Tetragonal ZrMg2Ga from first principles

ZrMg2Ga was built from ZrIn2Ga (I4/mmm) by replacing In by Mg.

Structure relaxed by r2SCAN in our DFT code. Relaxed separately: the hybrid HSE06 (our DFT code), PBEsol (Quantum ESPRESSO) and the hybrid HISS+SOC (our DFT code).

Computing times, on virtual CPUs of a shared Intel Xeon server
Method | k-points | One run
r2SCAN (our DFT code) | 9×9×9 | 44 s on 1 CPU
r2SCAN (GPAW) | 9×9×9 | not given
PBEsol (Quantum ESPRESSO) | 9×9×9 | not given
SCAN (VASP) | 9×9×9 | not given
OFR2 (VASP) | 9×9×9 | not given
HSE06 (our DFT code) | 7×7×7 | 77 s on 2 CPUs
HISS+SOC (our DFT code) | 7×7×7 | 2.5 min on 8 CPUs
RPA@r2SCAN (VASP) | n/a | not given
One run is the wall time to compute the 4-atom cell from scratch, at fixed geometry with those k-points, plus any analysis of its bands, orbitals and charges, which differs between methods. The RPA's time for a cell covers about twenty starts of its program, on the primitive cell and several k-meshes, which count as one run.

A machine-learned potential finds that this structure, once disturbed, distorts and gains at least 51 meV per atom. The Fermi velocity is from interpolated bands, which at times puts it 10 to 20% too low. HSE06 tends to make a metal's bands too wide and its moments too large, so a GGA is often nearer to measurement. HISS+SOC tends to make a metal's bands too wide and its moments too large, so a GGA is often nearer to measurement. HISS is a doubly range-separated hybrid on PBE, with exact exchange only at middle range. The density of states is a broadened average over interpolated bands, and can be 20% or more from the value at the Fermi level itself.

The crystal is tetragonal (I4/mmm). Its primitive cell in POSCAR format:
ZrMg2Ga
1.0
0 -4.0325 0
-4.0325 0 0
2.0162 -2.0162 -5.0441
Ga Zr Mg
1 1 2
Direct
0.5 0.5 0
0 0 0
0.75 0.75 0.5
0.25 0.25 0.5

Formation energy (eV/atom): r2SCAN gives −0.121, HSE06 gives −0.126, PBEsol gives −0.114
Volume per atom (Å³): r2SCAN gives 20.51, HSE06 gives 20.59, PBEsol gives 20.01, HISS+SOC gives 20.55
Density of states at E_F (states/eV per atom): r2SCAN gives 0.88, HSE06 gives 0.63, PBEsol gives 0.99, HISS+SOC gives 0.56
Highest phonon at Γ (cm⁻¹): HSE06 gives 308
Mean Fermi velocity (10⁵ m/s): r2SCAN gives 3.5, HSE06 gives 4.8, PBEsol gives 3.1, HISS+SOC gives 5.4

It has no band gap in r2SCAN, and the states at the Fermi level are mainly Zr d. It has none in HSE06 or HISS+SOC either.

At 0 K, HSE06 finds almost no stiffness against one strain. The RPA's numerical error is about 5 meV per atom in a crystal with a clear gap and 15 in one without, or at times three times that, so it doesn't resolve smaller differences. In RPA@r2SCAN (VASP), at the r2SCAN geometry, this crystal's formation energy from the elements is −0.122 eV/atom.